Crystal record: Mo2NiAg (Pmm2)

Mo2NiAg was modelled from Mo2PtAg (Pmm2; itself made from MoPt by substitution) by replacing Pt by Ni.

Method
VASP relaxed the cell in PBE, with PBE PAW potentials (Ni, Mo_sv, Ag), a 450 eV cutoff, Gaussian smearing of 0.1 eV. A copy was also relaxed with the machine-learned potential MACE-MPA-0.

Computing times, on virtual CPUs of a shared server
Method | k-points | One run
PBE (VASP) | 13×8×7 | not given
TPSS (Quantum ESPRESSO) | 13×8×7 | 6.6 min on 6 CPUs
MACE-MPA-0 | n/a | under 1 s on 1 CPU
One run is the wall time to compute the 4-atom cell from scratch, at fixed geometry with those k-points, plus any analysis of its bands, orbitals and charges, which differs between methods.

A machine-learned potential finds that this structure, once disturbed, distorts and gains at least 41 meV per atom. The density of states is a broadened average over interpolated bands, and can be 20% or more from the value at the Fermi level itself. The properties listed below are for a state with no moment on Ni.

Properties
Property | PBE | MACE-MPA-0
Formation energy (eV/atom) | 0.338 | 0.327
Volume per atom (Å³) | 14.90 | 15.00
Density of states within 0.4 eV of E_F (states/eV per atom) | 0.84 | n/a

It has no band gap in PBE, and the states at the Fermi level are mainly Mo d and Ni d.

Stability
At 0 K, MACE-MPA-0 finds it unstable, with imaginary vibration at the zone centre (down to 30i cm⁻¹). In PBE it is unstable against its elements.

Structure
The crystal is orthorhombic (Pmm2). Its primitive cell in POSCAR format:
Mo2NiAg
1.0
0 0 -2.6846
0 4.4424 0
4.9987 0 0
Mo Ag Ni
2 1 1
Direct
0 0 0.8648
0 0.5 0.1545
0.5 0.5 0.6403
0.5 0 0.3405